Relaxed structures: W2MoGeSi5

Films of W2MoGeSi5 with (010) faces were cut to different thicknesses. Each has the bulk's composition, and bare surfaces. Indices refer to the conventional cell of the ordered crystal (Cm). The in-plane lattice was held at the bulk's, and all atoms relaxed.

W2MoGeSi5 (Cm), relaxed in PBEsol (GPAW):
{"group": "Cm", "cell": {"a": 12.049, "b": 4.556, "c": 4.553, "beta": 100.87}, "sites": [["Ge", "2a", 0.3884, 0.5, 0.4441], ["Mo", "2a", 0.165, 0.5, 0.3328], ["Si", "2a", 0.0549, 0.5, 0.7793], ["Si", "2a", 0.1138, 0, 0.5554], ["Si", "2a", 0.2216, 0, 0.1154], ["Si", "2a", 0.2752, 0.5, 0.8841], ["Si", "2a", 0.4465, 0, 0.217], ["W", "2a", 0.0021, 0, 0], ["W", "2a", 0.3325, 0, 0.6717]]}

The (010) surface of W2MoGeSi5 (Cm), 4.6 Å film, relaxed in PBEsol (GPAW):
18
Lattice="4.5526 0 0 -2.2722 11.833 0 0 0 15.2781" pbc="T T F"
Ge 1.255 6.918 5.751
Si -1.231 8.894 5.968
Mo 1.107 9.998 6.408
W -1.069 5.811 6.509
Si -1.152 11.327 6.48
Si 1.18 4.438 6.621
Si 3.353 0.736 6.779
Si 3.437 3.212 6.85
W 1.106 1.913 7.358
W -0.03 7.829 7.92
Si 2.301 9.129 8.428
Si 2.217 6.653 8.499
Si 0.044 10.355 8.658
Si -0.016 5.411 8.798
W -2.206 11.728 8.769
Mo 2.243 4.082 8.87
Si -0.095 2.978 9.311
Ge 2.391 1.002 9.527

The (010) surface of W2MoGeSi5 (Cm), 6.8 Å film, relaxed in PBEsol (GPAW):
27
Lattice="4.5526 0 0 -2.2722 11.833 0 0 0 17.5561" pbc="T T F"
Ge 1.1 7.245 6.296
Si 3.462 0.631 6.437
Si 3.372 3.287 6.476
Si 1.149 4.566 6.506
Si -1.143 11.209 6.493
W 1.118 1.975 6.63
W 3.403 5.888 6.642
Si -1.111 8.576 6.551
Mo 1.155 9.892 6.637
Ge 2.302 1.311 8.778
Si 0.032 2.656 8.778
Mo 2.294 3.954 8.778
Si -0.004 5.276 8.778
Si 2.281 6.56 8.778
W 0.008 7.874 8.778
Si 2.252 9.196 8.778
Si 0.012 10.483 8.778
W -2.262 11.813 8.778
W 1.118 1.975 10.926
W 3.403 5.888 10.914
Mo 1.155 9.892 10.919
Si 1.149 4.566 11.05
Si -1.111 8.576 11.005
Si 3.462 0.631 11.119
Si 3.372 3.287 11.08
Si -1.143 11.209 11.063
Ge 1.1 7.245 11.26

The (010) surface of W2MoGeSi5 (Cm), 9.1 Å film, relaxed in PBEsol (GPAW):
36
Lattice="4.5526 0 0 -2.2722 11.833 0 0 0 19.8342" pbc="T T F"
Ge 1.092 7.263 6.254
Si 3.463 0.645 6.46
Si 3.369 3.277 6.498
Si 1.182 4.556 6.505
Si -1.112 8.566 6.499
Si -1.167 11.221 6.512
W 1.117 1.978 6.65
W 3.42 5.867 6.607
Mo 1.14 9.909 6.62
Si 2.288 6.553 8.707
W -0.011 7.886 8.75
Si 2.26 9.198 8.744
Ge 2.296 1.313 8.797
Si 0.024 2.656 8.804
Mo 2.288 3.953 8.825
Si 0.002 5.263 8.76
Si 0.003 10.492 8.768
W -2.266 11.818 8.819
W -1.13 5.901 11.015
Ge 1.16 7.229 11.037
Si -1.112 8.573 11.03
Mo 1.152 9.87 11.009
Si 3.425 0.637 11.127
W 1.125 1.969 11.084
Si 3.396 3.282 11.09
Si 1.139 4.575 11.066
Si -1.134 11.18 11.075
Mo 2.276 3.992 13.214
W -0.019 7.894 13.185
W 2.284 11.784 13.227
Si 0.024 2.65 13.335
Si -0.031 5.305 13.322
Si 2.233 9.193 13.336
Si 0.046 10.473 13.329
Si 2.327 6.562 13.374
Ge 2.228 1.346 13.58
